Computed properties of Ti2VSe3Te3 (P3m1)

This crystal was modelled from Hf2VSe3Te3 (P3m1; itself made from HfSe2 by substitution) by replacing Hf by Ti.

The geometry is from PBE+D3(BJ) (GPAW, 550 eV cutoff) under symmetry constraints.

Computing times, on virtual CPUs of a shared server
Method | k-points | One run
PBE+D3(BJ) (GPAW) | 10×10×2 | 3.2 min on 6 CPUs
rSCAN (VASP) | 10×10×2 | not given
One run is the wall time to compute the 9-atom cell from scratch, at fixed geometry with those k-points, plus any analysis of its bands, orbitals and charges, which differs between methods.

The density of states is a broadened average over interpolated bands, and can be 20% or more from the value at the Fermi level itself. The spins were started parallel, and another order may lie lower.

The crystal is trigonal (P3m1). Its primitive cell in extended XYZ format, in Å:
9
Lattice="3.5342 0 0 -1.7671 3.0607 0 0 0 18.718" pbc="T T T"
V 0 0 12.696
Se 0 2.04 8.009
Se 1.767 1.02 16.856
Se 0 2.04 14.111
Te 1.767 1.02 4.666
Te 0 2.04 1.478
Te 1.767 1.02 10.911
Ti 0 0 18.336
Ti 0 0 6.527

Property | PBE+D3(BJ)
Formation energy (eV/atom) | −0.770
Spin moment per atom (μB) | 0.11
Volume per atom (Å³) | 22.50
Density of states at E_F (states/eV per atom) | 0.49

It has no band gap in PBE+D3(BJ), and the states at the Fermi level are mainly V d and Ti d.